Relaxed structures: MgAgSe2O6

In MgAgSe2O6, one Se atom in 6 was replaced by Sb, I or Bi. All runs used one cell of 30 atoms, in which the atoms and the lattice relaxed.

MgAgSe2O6 (C2/m), relaxed in PBEsol:
{"group": "C2/m", "cell": {"a": 8.324, "b": 5.439, "c": 6.485, "beta": 94.14}, "sites": [["Ag", "2a", 0, 0, 0], ["Mg", "2c", 0, 0, 0.5], ["O", "4i", 0.2427, 0, 0.5516], ["O", "8j", 0.0158, 0.2564, 0.2483], ["Se", "4i", 0.1514, 0.5, 0.2239]]}

MgAgSe2O6 (C2/m), relaxed in r2SCAN+D3(BJ):
{"group": "C2/m", "cell": {"a": 8.174, "b": 5.44, "c": 6.454, "beta": 94.05}, "sites": [["Ag", "2a", 0, 0, 0], ["Mg", "2c", 0, 0, 0.5], ["O", "4i", 0.2463, 0, 0.5448], ["O", "8j", 0.0121, 0.2581, 0.2508], ["Se", "4i", 0.1491, 0.5, 0.2293]]}

MgAgSe2O6 (started in C2/m), relaxed in HSE06:
{"group": "P-1", "cell": {"a": 5.046, "b": 5.047, "c": 6.512, "alpha": 86.03, "beta": 86.04, "gamma": 64.97}, "sites": [["Ag", "1a", 0, 0, 0], ["Mg", "1b", 0, 0, 0.5], ["O", "2i", 0.2351, 0.718, 0.2496], ["O", "2i", 0.2361, 0.2361, 0.4385], ["O", "2i", 0.282, 0.7648, 0.7505], ["Se", "2i", 0.3475, 0.3477, 0.2227]]}

MgAgSe2O6 (started in C2/m), relaxed in HSE03:
{"group": "P-1", "cell": {"a": 5.048, "b": 5.049, "c": 6.516, "alpha": 86.07, "beta": 86.08, "gamma": 64.98}, "sites": [["Ag", "1a", 0, 0, 0], ["Mg", "1b", 0, 0, 0.5], ["O", "2i", 0.2348, 0.7181, 0.2497], ["O", "2i", 0.2361, 0.236, 0.4385], ["O", "2i", 0.282, 0.765, 0.7504], ["Se", "2i", 0.3474, 0.3475, 0.2228]]}

Sb substituting for Se in MgAgSe2O6 (C2/m), 1 in 6, relaxed in r2SCAN:
30
Lattice="-3.769 2.7339 -6.4054 8.4582 -0.0017 0.0121 0.4618 -5.4618 -6.3975" pbc="T T T"
Se 2.086 -2.701 -11.344
O 0.939 -1.446 -11.109
O 2.927 -2.747 -9.939
Mg 4.936 -2.736 -9.63
Mg 0.681 -0.005 -9.561
O -1.59 -2.721 -9.372
O 2.71 0.057 -9.285
O 4.634 -4.175 -8.053
O 4.627 -1.291 -8.058
O 4.643 1.326 -7.956
O 0.481 -4.171 -7.925
O 0.463 -1.269 -7.905
O 0.404 1.403 -7.931
Se 3.494 -0.026 -7.848
Sb -0.888 -2.731 -7.658
Ag 4.737 -2.734 -6.38
Ag 0.497 0.04 -6.38
Ag -3.726 2.699 -6.42
Se 1.687 -2.731 -5.03
Se 5.851 -0.031 -4.961
O 0.524 -4.052 -4.899
O 0.564 -1.381 -4.853
O 4.714 1.326 -4.859
O 0.53 1.379 -4.802
O 4.699 -1.286 -4.715
O 2.433 -2.734 -3.581
O 6.699 0.013 -3.562
Mg 0.232 0.019 -3.169
O 2.246 -0.067 -2.864
Se 3.033 0.029 -1.431

Sb substituting for Se in MgAgSe2O6 (C2/m), 1 in 6, relaxed in PBEsol:
30
Lattice="-3.7409 2.7322 -6.4141 8.4145 -0.0011 0.0009 0.4674 -5.4599 -6.4121" pbc="T T T"
Se 2.097 -2.701 -11.389
O 0.942 -1.428 -11.17
O 2.916 -2.741 -9.961
Mg 4.928 -2.735 -9.658
Mg 0.686 -0.015 -9.58
O -1.552 -2.722 -9.391
O 2.719 0.052 -9.311
O 4.627 -1.306 -8.052
O 4.632 -4.157 -8.047
O 4.646 1.326 -7.962
O 0.504 -4.174 -7.928
O 0.482 -1.263 -7.911
Se 3.481 -0.027 -7.853
O 0.43 1.402 -7.935
Sb -0.878 -2.731 -7.655
Ag 4.738 -2.733 -6.403
Ag 0.501 0.044 -6.393
Ag -3.7 2.693 -6.425
Se 1.679 -2.728 -5.063
Se 5.831 -0.034 -4.993
O 0.508 -4.06 -4.925
O 0.548 -1.367 -4.879
O 4.677 1.324 -4.887
O 4.671 -1.306 -4.762
O 0.516 1.379 -4.828
O 2.412 -2.732 -3.597
O 6.654 0.007 -3.57
Mg 0.232 0.029 -3.171
O 2.252 -0.063 -2.881
Se 3.013 0.03 -1.424

Sb substituting for Se in MgAgSe2O6 (C2/m), 1 in 6, relaxed in r2SCAN+D3(BJ):
30
Lattice="-3.6977 2.733 -6.383 8.2881 -0.0006 0.0184 0.447 -5.4605 -6.3718" pbc="T T T"
Se 2.021 -2.702 -11.278
O 0.873 -1.443 -11.074
O 2.819 -2.745 -9.849
Mg 4.831 -2.733 -9.589
Mg 0.66 -0.004 -9.526
O -1.518 -2.722 -9.384
O 2.689 0.053 -9.298
O 4.572 -4.173 -8.015
O 4.565 -1.291 -8.021
O 0.509 -4.169 -7.893
O 0.495 -1.27 -7.877
O 4.578 1.325 -7.923
O 0.429 1.405 -7.904
Se 3.429 -0.024 -7.839
Sb -0.858 -2.729 -7.652
Ag 4.636 -2.733 -6.353
Ag 0.486 0.04 -6.354
Ag -3.658 2.697 -6.392
Se 1.633 -2.732 -4.98
O 0.468 -4.049 -4.871
Se 5.715 -0.028 -4.916
O 0.512 -1.379 -4.83
O 4.572 1.322 -4.832
O 0.475 1.382 -4.784
O 4.562 -1.287 -4.702
O 2.34 -2.732 -3.513
O 6.517 0.012 -3.491
Mg 0.224 0.017 -3.157
O 2.237 -0.062 -2.897
Se 2.984 0.028 -1.444

Sb substituting for Se in MgAgSe2O6 (C2/m), 1 in 6, relaxed in HSE06:
30
Lattice="-3.7233 2.7244 -6.3842 8.6191 -0.0014 -0.1428 0.5876 -5.4314 -6.4487" pbc="T T T"
Se 2.268 -2.683 -11.448
O 1.132 -1.488 -11.131
O 3.176 -2.773 -10.096
Mg 5.167 -2.734 -9.758
Mg 0.848 0.021 -9.658
O -1.494 -2.684 -9.445
O 2.854 0.086 -9.313
O 4.882 -4.202 -8.266
O 4.869 -1.242 -8.285
O 4.803 1.366 -8.029
O 0.565 -4.16 -7.944
O 0.543 -1.231 -7.923
Se 3.728 -0.081 -7.943
O 0.491 1.359 -7.91
Sb -0.804 -2.706 -7.75
Ag 5.572 -2.715 -6.437
Ag 0.593 0.032 -6.433
Ag -3.711 2.702 -6.409
Se 1.827 -2.719 -5.186
Se 5.989 -0.023 -5.105
O 0.657 -4.029 -5.046
O 0.696 -1.377 -4.992
O 4.901 1.396 -5.029
O 0.648 1.301 -4.873
O 4.843 -1.207 -4.762
O 6.933 0.05 -3.776
O 2.554 -2.71 -3.745
Mg 0.274 0.013 -3.175
O 2.249 -0.107 -2.796
Se 3.148 0.083 -1.447

Sb substituting for Se in MgAgSe2O6 (C2/m), 1 in 6, relaxed in HSE03:
30
Lattice="-3.7288 2.7261 -6.3904 8.6224 -0.0017 -0.1377 0.5841 -5.4356 -6.4528" pbc="T T T"
Se 2.264 -2.685 -11.453
O 1.126 -1.489 -11.136
O 3.172 -2.774 -10.1
Mg 5.165 -2.736 -9.764
Mg 0.843 0.02 -9.662
O -1.499 -2.687 -9.45
O 2.849 0.085 -9.316
O 4.88 -4.204 -8.272
O 4.867 -1.244 -8.29
O 0.56 -4.163 -7.95
O 4.8 1.366 -8.032
O 0.537 -1.232 -7.929
Se 3.724 -0.082 -7.946
O 0.486 1.361 -7.915
Sb -0.81 -2.708 -7.753
Ag 5.56 -2.718 -6.444
Ag 0.589 0.032 -6.436
Ag -3.716 2.703 -6.415
Se 1.825 -2.721 -5.188
Se 5.99 -0.025 -5.103
O 0.655 -4.033 -5.047
O 0.694 -1.377 -4.993
O 4.901 1.395 -5.028
O 0.645 1.303 -4.874
O 4.843 -1.21 -4.761
O 6.934 0.049 -3.773
O 2.553 -2.712 -3.745
Mg 0.272 0.013 -3.177
O 2.248 -0.107 -2.798
Se 3.147 0.084 -1.447

I substituting for Se in MgAgSe2O6 (C2/m), 1 in 6, relaxed in r2SCAN:
30
Lattice="-3.7181 2.7531 -6.575 8.3038 0.0028 0.0354 0.4311 -5.5136 -6.5594" pbc="T T T"
Se 1.948 -2.742 -11.571
O 0.855 -1.392 -11.434
O 2.73 -2.724 -10.127
Mg 4.685 -2.751 -9.847
O -1.577 -2.769 -9.67
O 2.663 -0.013 -9.474
O 0.418 -1.381 -8.267
O 0.405 -4.153 -8.249
O 4.551 -4.142 -8.203
O 4.57 -1.367 -8.202
O 4.601 1.291 -8.225
I -0.761 -2.76 -8.1
Se 3.476 -0.004 -8.049
Ag 4.509 -2.754 -6.525
Ag 0.523 0.079 -6.534
Ag -3.644 2.675 -6.533
Se 1.599 -2.789 -5.021
Se 5.741 0.014 -4.995
O 0.452 -4.085 -4.891
O 0.504 -1.445 -4.929
O 4.646 -1.338 -4.884
O 4.593 1.29 -4.802
O 0.41 1.462 -4.823
O 2.379 -2.761 -3.572
O 6.548 -0.026 -3.562
Mg 4.398 -2.656 -3.289
Mg 0.253 -0.112 -3.321
O 2.229 0.023 -2.94
O 4.154 -1.287 -1.678
Se 3.029 0.007 -1.506

I substituting for Se in MgAgSe2O6 (C2/m), 1 in 6, relaxed in PBEsol:
30
Lattice="-3.7133 2.7536 -6.5855 8.2715 0.0028 0.0476 0.4198 -5.5081 -6.5611" pbc="T T T"
Se 1.929 -2.738 -11.589
O 0.826 -1.384 -11.451
O 2.691 -2.721 -10.123
Mg 4.65 -2.745 -9.849
O -1.578 -2.761 -9.692
O 2.648 -0.013 -9.471
O 0.387 -4.158 -8.222
O 4.542 -4.13 -8.192
O 0.393 -1.359 -8.236
O 4.56 -1.368 -8.189
O 4.578 1.308 -8.198
I -0.797 -2.755 -8.092
Se 3.449 -0.006 -8.028
Ag 4.499 -2.751 -6.521
Ag 0.491 0.078 -6.539
Ag -3.65 2.678 -6.548
Se 1.6 -2.786 -5.046
O 0.487 -1.436 -4.959
Se 5.724 0.016 -5.002
O 0.441 -4.093 -4.925
O 4.617 -1.34 -4.892
O 4.567 1.306 -4.823
O 0.4 1.442 -4.848
O 2.354 -2.754 -3.574
O 6.512 -0.024 -3.548
Mg 4.377 -2.651 -3.283
Mg 0.25 -0.117 -3.323
O 2.225 0.026 -2.935
O 4.14 -1.3 -1.648
Se 3.013 0.014 -1.484

I substituting for Se in MgAgSe2O6 (C2/m), 1 in 6, relaxed in r2SCAN+D3(BJ):
30
Lattice="-3.6435 2.7523 -6.5482 8.1519 0.0021 0.0267 0.4305 -5.509 -6.536" pbc="T T T"
Se 1.911 -2.738 -11.517
O 0.815 -1.394 -11.392
O 2.655 -2.723 -10.053
Mg 4.61 -2.748 -9.819
O -1.506 -2.763 -9.672
O 2.661 -0.013 -9.482
O 0.438 -4.147 -8.215
O 4.52 -4.139 -8.178
O 0.448 -1.378 -8.23
O 4.537 -1.365 -8.177
O 4.564 1.292 -8.197
I -0.733 -2.757 -8.082
Se 3.441 -0.005 -8.039
Ag 4.424 -2.753 -6.504
Ag 0.524 0.077 -6.51
Ag -3.57 2.676 -6.508
Se 1.559 -2.786 -4.993
Se 5.623 0.014 -4.971
O 0.411 -4.082 -4.881
O 0.461 -1.445 -4.916
O 4.527 -1.334 -4.869
O 4.475 1.292 -4.797
O 0.377 1.456 -4.813
O 2.306 -2.759 -3.528
O 6.4 -0.022 -3.522
Mg 4.322 -2.656 -3.279
Mg 0.251 -0.11 -3.309
O 2.225 0.022 -2.966
O 4.12 -1.287 -1.672
Se 2.996 0.009 -1.517

I substituting for Se in MgAgSe2O6 (C2/m), 1 in 6, relaxed in HSE06:
30
Lattice="-3.6941 2.7521 -6.5802 8.5191 0.0129 -0.1124 0.5527 -5.4901 -6.6259" pbc="T T T"
Se 2.177 -2.753 -11.792
O -3.149 -1.285 -11.369
O 3.009 -2.635 -10.396
Mg 4.95 -2.713 -10.025
O -1.558 -2.79 -9.657
O 2.855 -0.028 -9.531
O 0.634 -1.416 -8.548
O 0.517 -4.16 -8.424
O 4.87 1.237 -8.429
O 4.706 -4.036 -8.207
I -0.541 -2.729 -8.22
O 4.732 -1.413 -8.205
Se 3.699 0.07 -8.142
Ag 4.758 -2.729 -6.676
Ag 0.843 0.063 -6.645
Ag -3.576 2.696 -6.482
O 4.834 -4.035 -5.156
O 4.893 -1.416 -5.152
Se 5.927 0.061 -5.185
Se 1.676 -2.788 -5.028
O 0.674 -1.41 -4.925
O 0.465 1.569 -4.851
O 4.734 1.182 -4.813
O 6.807 -0.106 -3.823
O 2.581 -2.737 -3.653
Mg 4.573 -2.618 -3.409
Mg 0.308 -0.111 -3.372
O 2.291 0.105 -2.92
O 4.314 -1.184 -1.845
Se 3.128 -0.031 -1.53

Bi substituting for Se in MgAgSe2O6 (C2/m), 1 in 6, relaxed in r2SCAN:
30
Lattice="-3.7181 2.7478 -6.3994 8.4342 -0.0001 -0.039 0.4991 -5.4904 -6.4167" pbc="T T T"
Se 2.113 -2.692 -11.363
O 0.966 -1.455 -11.1
O 2.967 -2.757 -9.965
Mg 4.967 -2.756 -9.71
Mg 0.747 0.002 -9.575
O -1.532 -2.736 -9.461
O 2.797 0.068 -9.354
O 4.695 -4.191 -8.111
O 4.695 -1.302 -8.119
O 4.737 1.32 -8.004
O 0.59 -4.25 -7.93
O 0.559 -1.214 -7.904
Se 3.571 -0.03 -7.914
O 0.502 1.426 -7.943
Bi -0.909 -2.75 -7.61
Ag 4.581 -2.744 -6.404
Ag 0.567 0.071 -6.399
Ag -3.639 2.681 -6.422
Se 1.705 -2.751 -5.059
O 0.528 -4.073 -4.965
Se 5.839 -0.051 -4.984
O 0.585 -1.383 -4.908
O 4.713 1.325 -4.913
O 0.552 1.388 -4.815
O 4.681 -1.284 -4.708
O 2.418 -2.752 -3.595
O 6.705 0.016 -3.596
Mg 0.268 0.022 -3.18
O 2.293 -0.081 -2.914
Se 3.064 0.037 -1.475

Bi substituting for Se in MgAgSe2O6 (C2/m), 1 in 6, relaxed in PBEsol:
30
Lattice="-3.6914 2.7455 -6.4063 8.3916 -0.0002 -0.0496 0.5046 -5.4888 -6.4303" pbc="T T T"
Se 2.119 -2.698 -11.408
O 0.964 -1.436 -11.166
O 2.949 -2.75 -9.985
Mg 4.951 -2.754 -9.731
Mg 0.752 -0.003 -9.594
O -1.503 -2.738 -9.48
O 2.805 0.062 -9.379
O 4.682 -4.169 -8.096
O 4.684 -1.323 -8.099
O 4.737 1.314 -8.008
O 0.626 -4.252 -7.939
O 0.593 -1.214 -7.917
Se 3.551 -0.029 -7.914
O 0.524 1.428 -7.946
Bi -0.874 -2.751 -7.619
Ag 4.612 -2.744 -6.423
Ag 0.57 0.072 -6.411
Ag -3.616 2.676 -6.423
Se 1.698 -2.75 -5.085
O 0.509 -4.078 -4.983
Se 5.819 -0.046 -5.014
O 0.57 -1.374 -4.926
O 4.67 1.322 -4.933
O 4.656 -1.306 -4.762
O 0.529 1.387 -4.837
O 2.402 -2.754 -3.605
O 6.658 0.01 -3.598
Mg 0.269 0.022 -3.183
O 2.299 -0.078 -2.935
Se 3.038 0.035 -1.468

Bi substituting for Se in MgAgSe2O6 (C2/m), 1 in 6, relaxed in r2SCAN+D3(BJ):
30
Lattice="-3.6394 2.7459 -6.373 8.2586 0.0027 -0.0394 0.4873 -5.4868 -6.3896" pbc="T T T"
Se 2.053 -2.69 -11.298
O 0.906 -1.449 -11.065
O 2.863 -2.753 -9.874
Mg 4.865 -2.752 -9.673
O -1.454 -2.737 -9.466
Mg 0.734 0.003 -9.54
O 2.782 0.066 -9.369
O 4.639 -4.185 -8.075
O 4.639 -1.301 -8.084
O 4.678 1.321 -7.974
O 0.621 -4.245 -7.893
O 0.6 -1.215 -7.874
Se 3.514 -0.025 -7.907
O 0.537 1.427 -7.915
Bi -0.876 -2.743 -7.598
Ag 4.461 -2.74 -6.384
Ag 0.563 0.072 -6.373
Ag -3.563 2.679 -6.39
Se 1.652 -2.751 -5.006
O 0.473 -4.07 -4.935
O 0.537 -1.38 -4.883
Se 5.701 -0.047 -4.944
O 4.569 1.322 -4.891
O 0.499 1.391 -4.798
O 4.542 -1.284 -4.699
O 2.325 -2.749 -3.524
O 6.521 0.016 -3.529
Mg 0.262 0.023 -3.167
O 2.283 -0.074 -2.946
Se 3.019 0.036 -1.489

Bi substituting for Se in MgAgSe2O6 (C2/m), 1 in 6, relaxed in HSE03:
30
Lattice="-3.7381 2.7336 -6.4359 8.6117 -0.0003 -0.1161 0.5681 -5.4664 -6.4937" pbc="T T T"
Se 2.252 -2.669 -11.513
O 1.108 -1.496 -11.145
O 3.186 -2.775 -10.176
Mg 5.162 -2.772 -9.862
Mg 0.843 -0.003 -9.675
O -1.531 -2.716 -9.488
O 2.876 0.094 -9.384
O 4.864 -4.22 -8.305
O 4.865 -1.261 -8.323
O 4.854 1.355 -8.102
O 0.596 -4.233 -7.983
Se 3.744 -0.048 -8.01
O 0.519 1.379 -7.98
O 0.557 -1.196 -7.947
Bi -0.928 -2.735 -7.657
Ag 4.687 -2.727 -6.497
Ag 0.631 0.058 -6.476
Ag -3.654 2.676 -6.479
Se 1.826 -2.741 -5.209
O 0.665 -4.067 -5.109
Se 5.998 -0.074 -5.11
O 4.945 1.359 -5.059
O 0.706 -1.387 -5.047
O 0.691 1.337 -4.9
O 4.84 -1.231 -4.711
O 2.538 -2.74 -3.758
O 6.963 0.042 -3.798
Mg 0.301 0.059 -3.198
O 2.296 -0.116 -2.863
Se 3.159 0.051 -1.488
